Relaxed structures: ScZr4In5

Films of ScZr4In5 were cut with (110) or (101) faces. Each has the bulk's composition, and bare surfaces. Indices refer to the conventional cell of the ordered crystal (P4/mmm). On the tetragonal axes of the simpler crystal in which Sc and Zr aren't told apart, (110) is of the type {110} and (101) is of the type {501}. The in-plane lattice was held at the bulk's, and all atoms relaxed.

ScZr4In5 (P4/mmm), relaxed in r2SCAN+D3(BJ):
{"group": "P4/mmm", "cell": {"a": 3.132, "c": 22.007}, "sites": [["In", "1d", 0.5, 0.5, 0.5], ["In", "2h", 0.5, 0.5, 0.0991], ["In", "2h", 0.5, 0.5, 0.2997], ["Sc", "1a", 0, 0, 0], ["Zr", "2g", 0, 0, 0.1999], ["Zr", "2g", 0, 0, 0.3994]]}

The (110) surface of ScZr4In5 (P4/mmm), 8.8 Å film, relaxed in r2SCAN:
40
Lattice="22.1315 0 0 0 4.4541 0 0 0 19.6183" pbc="T T F"
In 2.223 0 6.408
In 6.642 0 6.387
In 11.066 0 6.402
In 15.49 0 6.387
In 19.908 0 6.408
Sc 0 2.227 6.378
Zr 4.43 2.227 6.541
Zr 8.85 2.227 6.542
Zr 13.281 2.227 6.542
Zr 17.702 2.227 6.541
In 2.185 2.227 8.635
In 19.946 2.227 8.635
Sc 0 0 8.695
Zr 4.437 0 8.721
Zr 8.837 0 8.72
Zr 13.295 0 8.72
Zr 17.695 0 8.721
In 6.639 2.227 8.655
In 11.066 2.227 8.663
In 15.493 2.227 8.655
Sc 0 2.227 10.923
Zr 4.437 2.227 10.897
Zr 8.837 2.227 10.898
Zr 13.295 2.227 10.898
Zr 17.695 2.227 10.897
In 2.185 0 10.983
In 6.639 0 10.963
In 11.066 0 10.956
In 15.493 0 10.963
In 19.946 0 10.983
Zr 4.43 0 13.077
Zr 8.85 0 13.077
Zr 13.281 0 13.077
Zr 17.702 0 13.077
Sc 0 0 13.24
In 2.223 2.227 13.21
In 6.642 2.227 13.231
In 11.066 2.227 13.216
In 15.49 2.227 13.231
In 19.908 2.227 13.21

The (110) surface of ScZr4In5 (P4/mmm), 8.8 Å film, relaxed in PBEsol:
40
Lattice="21.8501 0 0 0 4.4123 0 0 0 19.6183" pbc="T T F"
In 2.2 0 6.44
In 6.559 0 6.419
In 10.925 0 6.423
In 15.291 0 6.419
In 19.65 0 6.44
Sc 0 2.206 6.427
Zr 4.374 2.206 6.59
Zr 8.738 2.206 6.585
Zr 13.112 2.206 6.585
Zr 17.476 2.206 6.59
Sc 0 0 8.705
Zr 4.377 0 8.736
Zr 8.732 0 8.733
Zr 13.118 0 8.733
Zr 17.473 0 8.736
In 2.155 2.206 8.657
In 6.557 2.206 8.676
In 10.925 2.206 8.676
In 15.293 2.206 8.676
In 19.695 2.206 8.657
In 6.557 0 10.942
In 10.925 0 10.942
In 15.293 0 10.942
Sc 0 2.206 10.913
Zr 4.377 2.206 10.883
Zr 8.732 2.206 10.885
Zr 13.118 2.206 10.885
Zr 17.473 2.206 10.883
In 2.155 0 10.961
In 19.695 0 10.961
Zr 4.374 0 13.028
Zr 8.738 0 13.033
Zr 13.112 0 13.033
Zr 17.476 0 13.028
Sc 0 0 13.192
In 2.2 2.206 13.179
In 6.559 2.206 13.199
In 10.925 2.206 13.195
In 15.291 2.206 13.199
In 19.65 2.206 13.179

The (101) surface of ScZr4In5 (P4/mmm), 9.3 Å film, relaxed in r2SCAN:
30
Lattice="22.3544 0 0 0 3.1495 0 0 0 21.6514" pbc="T T F"
In 1.942 1.575 6.562
Zr 13.041 0 6.701
In 6.287 1.575 7.22
Zr 17.52 0 7.251
Sc 21.986 0 7.649
In 10.623 1.575 7.654
In 15.124 1.575 8.227
Zr 3.936 0 8.383
In 19.58 1.575 8.803
Zr 8.275 0 8.979
Zr 12.69 0 9.599
In 1.487 1.575 9.6
Zr 17.129 0 10.158
In 5.871 1.575 10.254
Sc 21.461 0 10.826
In 10.284 1.575 10.826
In 14.697 1.575 11.398
Zr 3.439 0 11.494
Zr 7.878 0 12.053
In 19.081 1.575 12.052
Zr 12.293 0 12.672
In 0.988 1.575 12.848
Zr 16.632 0 13.269
In 5.444 1.575 13.425
Sc 20.937 0 14.003
In 9.945 1.575 13.998
Zr 3.048 0 14.401
In 14.281 1.575 14.431
Zr 7.527 0 14.951
In 18.626 1.575 15.089

The (101) surface of ScZr4In5 (P4/mmm), 9.3 Å film, relaxed in PBEsol:
30
Lattice="22.0718 0 0 0 3.1199 0 0 0 21.6514" pbc="T T F"
In 1.991 1.56 6.612
Zr 12.84 0 6.696
Zr 17.314 0 7.25
In 6.222 1.56 7.268
Sc 21.752 0 7.689
In 10.442 1.56 7.653
In 14.921 1.56 8.199
Zr 3.914 0 8.47
In 19.348 1.56 8.809
Zr 8.164 0 9.042
Zr 12.508 0 9.563
In 1.487 1.56 9.641
Zr 16.908 0 10.119
In 5.809 1.56 10.32
Sc 21.19 0 10.826
In 10.154 1.56 10.826
In 14.499 1.56 11.331
Zr 3.4 0 11.532
In 18.821 1.56 12.01
Zr 7.8 0 12.088
Zr 12.144 0 12.61
In 0.96 1.56 12.842
Zr 16.394 0 13.182
In 5.387 1.56 13.452
Sc 20.628 0 13.962
In 9.866 1.56 13.999
Zr 2.994 0 14.402
In 14.086 1.56 14.384
Zr 7.468 0 14.956
In 18.317 1.56 15.039

The (101) surface of ScZr4In5 (P4/mmm), 9.3 Å film, relaxed in r2SCAN+D3(BJ):
30
Lattice="22.2298 0 0 0 3.1315 0 0 0 21.6514" pbc="T T F"
In 1.933 1.566 6.559
Zr 12.979 0 6.693
Zr 17.431 0 7.25
In 6.267 1.566 7.214
In 10.561 1.566 7.645
Sc 21.854 0 7.653
In 15.043 1.566 8.239
Zr 3.921 0 8.381
In 19.471 1.566 8.82
Zr 8.236 0 8.987
Zr 12.616 0 9.592
In 1.479 1.566 9.596
Zr 17.033 0 10.162
In 5.842 1.566 10.255
Sc 21.342 0 10.826
In 10.227 1.566 10.826
In 14.611 1.566 11.396
Zr 3.42 0 11.49
Zr 7.837 0 12.059
In 18.974 1.566 12.055
Zr 12.218 0 12.664
In 0.982 1.566 12.831
Zr 16.532 0 13.27
In 5.41 1.566 13.412
Sc 20.829 0 13.999
In 9.892 1.566 14.006
Zr 3.022 0 14.402
In 14.186 1.566 14.438
Zr 7.475 0 14.958
In 18.521 1.566 15.092
